Crystal record: Sc2TiZn (P4/mmm)

This crystal was modelled from Sc2ZrZn (P4/mmm) by replacing Zr by Ti.

The geometry is from r2SCAN (our DFT code, 500 eV cutoff) under symmetry constraints. Single-point runs followed with RPA@r2SCAN (VASP). Values from the hybrid HSE06 (our DFT code) and PBEsol (our DFT code) follow a separate relaxation.

Computing times, on virtual CPUs of a shared AMD EPYC server
Method | k-points | One run
r2SCAN (our DFT code) | 12×12×5 | 27 s on 1 CPU
PBEsol (our DFT code) | 12×12×5 | 25 s on 1 CPU
mBEEF (VASP) | 12×12×5 | not given
r2SCAN+rVV10 (VASP) | 12×12×5 | not given
HSE06 (our DFT code) | 10×10×4 | 49 s on 2 CPUs
RPA@r2SCAN (VASP) | n/a | not given
PBEsol+DMFT (w2dynamics) | 16×16×6 | not given
One run is the wall time to compute the 4-atom cell from scratch, at fixed geometry with those k-points, plus any analysis of its bands, orbitals and charges, which differs between methods. The RPA's time for a cell covers about twenty starts of its program, on the primitive cell and several k-meshes, which count as one run. DMFT's k-points and times are for primitive cells, which can have fewer atoms, and one run covers its bands and all the iterations of its loop.

A machine-learned potential finds that this structure, once disturbed, distorts and gains at least 25 meV per atom. The RPA's numerical error is about 5 meV per atom in a crystal with a clear gap and 15 in one without, or at times three times that, so it doesn't resolve smaller differences. HSE06 tends to make a metal's bands too wide and its moments too large, so a GGA is often nearer to measurement. The density of states is a broadened average over interpolated bands, and can be 20% or more from the value at the Fermi level itself.

The crystal is tetragonal (P4/mmm). Its primitive cell in fractional coordinates:
a, b, c = 3.161, 3.161, 7.863 Å; α, β, γ = 90°, 90°, 90°
Sc 0 0 0.2639
Sc 0 0 0.7361
Zn 0.5 0.5 0.5
Ti 0.5 0.5 0

At 0 K, r2SCAN finds no imaginary vibration at the zone centre, though the machine-learned potential PET-MAD-S 1.6 finds it unstable, with imaginary vibration in a supercell of 64 atoms (down to 62i cm⁻¹).

Formation energy (eV/atom): r2SCAN gives −0.145, HSE06 gives −0.127, PBEsol gives −0.132, RPA@r2SCAN gives −0.139
Volume per atom (Å³): r2SCAN gives 19.64, HSE06 gives 19.91, PBEsol gives 18.93
Bulk modulus (GPa): HSE06 gives 79, PBEsol gives 80
Density of states at E_F (states/eV per atom): r2SCAN gives 0.88, HSE06 gives 0.55, PBEsol gives 1.03
Shear modulus (GPa): HSE06 gives 55, PBEsol gives 42
Debye temperature from elasticity (K): HSE06 gives 439, PBEsol gives 380

It has no band gap in r2SCAN, and the states at the Fermi level are mainly Sc d and Ti d. It has none in HSE06 either. Dynamical mean-field theory (PBEsol+DMFT in w2dynamics; U = 3.7 eV and J = 0.57 eV on Ti d) describes the paramagnet at 600 K. Such results depend on U and J. The paramagnet is a Fermi liquid. It has a mass enhancement of 1.1 and no large unscreened d moment.